Relaxed structures: TiSiC2

Films of TiSiC2 with (11-20) faces were cut to different thicknesses. Each has the bulk's composition, and bare surfaces. Indices refer to the conventional cell of the ordered crystal (P63mc). The in-plane lattice was held at the bulk's, and all atoms relaxed.

The (11-20) surface of TiSiC2 (P63mc), 4.8 Å film, relaxed in PBEsol (Quantum ESPRESSO):
24
Lattice="10.2696 0 0 0 5.5789 0 0 0 16.2219" pbc="T T F"
C 7.675 0.882 6.42
Ti 3.121 2.809 6.416
Ti 8.256 2.77 6.416
C 2.54 4.696 6.42
C 5.101 2.686 6.589
C 10.236 2.893 6.589
Si 5.93 1.086 6.8
Si 0.795 4.493 6.8
Ti 3.155 0.039 8.111
C 0.129 0.099 8.111
Si 0.6 1.951 8.111
C 2.496 1.951 8.111
Si 5.735 3.628 8.111
C 7.631 3.628 8.111
C 5.264 5.48 8.111
Ti 8.29 5.54 8.111
Si 5.93 1.086 9.422
Si 0.795 4.493 9.422
C 5.101 2.686 9.633
C 10.236 2.893 9.633
C 7.675 0.882 9.802
Ti 3.121 2.809 9.805
Ti 8.256 2.77 9.805
C 2.54 4.696 9.802

The (11-20) surface of TiSiC2 (P63mc), 6.4 Å film, relaxed in PBEsol (Quantum ESPRESSO):
32
Lattice="10.2696 0 0 0 5.5789 0 0 0 17.8328" pbc="T T F"
C 7.654 0.939 6.436
Ti 3.131 2.786 6.391
Ti 8.265 2.793 6.391
C 2.52 4.64 6.436
C 5.096 2.733 6.627
C 10.231 2.846 6.627
Si 5.928 1.147 6.9
Si 0.793 4.431 6.9
Si 0.63 1.859 8.047
C 2.514 1.88 8.035
Si 5.765 3.72 8.047
C 7.649 3.699 8.035
C 0.12 0.025 8.15
Ti 8.283 0.007 8.085
Ti 3.148 5.572 8.085
C 5.254 5.554 8.15
C 0.12 2.815 9.683
Ti 3.148 2.782 9.748
C 5.254 2.764 9.683
Ti 8.283 2.797 9.748
Si 5.765 0.93 9.786
C 7.649 0.91 9.797
Si 0.63 4.648 9.786
C 2.514 4.669 9.797
Si 0.793 1.642 10.933
Si 5.928 3.937 10.933
C 10.231 0.057 11.206
C 5.096 5.522 11.206
Ti 8.265 0.003 11.442
C 2.52 1.851 11.396
C 7.654 3.728 11.396
Ti 3.131 5.575 11.442

The (11-20) surface of TiSiC2 (P63mc), 8.1 Å film, relaxed in PBEsol (Quantum ESPRESSO):
40
Lattice="10.2696 0 0 0 5.5789 0 0 0 19.4438" pbc="T T F"
C 7.63 0.952 6.39
Ti 3.138 2.778 6.378
Ti 8.272 2.8 6.378
C 2.495 4.627 6.39
C 5.08 2.754 6.666
C 10.215 2.825 6.666
Si 5.918 1.165 6.89
Si 0.784 4.414 6.89
Ti 8.287 0.014 8.033
C 2.515 1.868 8.029
C 7.65 3.711 8.029
Ti 3.152 5.565 8.033
Si 0.633 1.857 8.11
Si 5.768 3.722 8.11
C 0.12 0.016 8.154
C 5.254 5.563 8.154
C 7.679 0.918 9.722
Si 5.793 0.952 9.722
C 0.135 2.775 9.722
Ti 3.14 2.761 9.722
C 5.27 2.804 9.722
Ti 8.275 2.818 9.722
Si 0.659 4.627 9.722
C 2.545 4.661 9.722
C 0.12 0.016 11.289
Si 0.633 1.857 11.334
Si 5.768 3.722 11.334
C 5.254 5.563 11.289
Ti 8.287 0.014 11.411
C 2.515 1.868 11.415
C 7.65 3.711 11.415
Ti 3.152 5.565 11.411
Si 5.918 1.165 12.553
Si 0.784 4.414 12.553
C 5.08 2.754 12.778
C 10.215 2.825 12.778
C 7.63 0.952 13.054
Ti 3.138 2.778 13.065
Ti 8.272 2.8 13.065
C 2.495 4.627 13.054
